Computed properties of Cd2TiSiO6 (P4/mmm)

Cd2TiSiO6 was built from Ca2TiSiO6 (Fm-3m) by rearranging the Si and Ti atoms into a pattern of space group P4/mmm, then replacing Ca by Cd.

Method
Structure relaxed by PBE in the program GPAW. Also run on that structure: PBEsol (VASP). Relaxed separately: the machine-learned potential SevenNet-l3i5.

Computing times, on virtual CPUs of a shared server
Method | k-points | One run
PBE (GPAW) | 5×5×6 | 4.4 min on 2 CPUs
PBEsol (VASP) | 5×5×6 | not given
SevenNet-l3i5 | n/a | under 1 s on 1 CPU
One run is the wall time to compute the 10-atom cell from scratch, at fixed geometry with those k-points, plus any analysis of its bands, orbitals and charges, which differs between methods.

A machine-learned potential finds that this structure, once disturbed, distorts and gains at least 101 meV per atom.

Structure
Tetragonal, P4/mmm (No. 123), with a = 5.255 Å, c = 3.833 Å
O 4j (0.238, 0.238, 0), 1b (0, 0, 1/2), 1d (1/2, 1/2, 1/2)
Si 1a (0, 0, 0)
Ti 1c (1/2, 1/2, 0)
Cd 2e (0, 1/2, 1/2)

Ti has 6 O at 1.92 to 1.95 Å; Si has 6 O at 1.77 to 1.92 Å.

Properties
Property | Method and value
Band gap (eV) | PBE gives 0.28, PBEsol gives 0.14
Formation energy (eV/atom) | PBE gives −1.908, SevenNet-l3i5 gives −1.962
Volume per atom (Å³) | PBE gives 10.59, SevenNet-l3i5 gives 10.56
Bulk modulus (GPa) | SevenNet-l3i5 gives 208

The PBE gap is so narrow that the bands may be crossed or inverted.

Stability
At 0 K, SevenNet-l3i5 finds it unstable, with imaginary vibration at the zone centre (down to 237i cm⁻¹).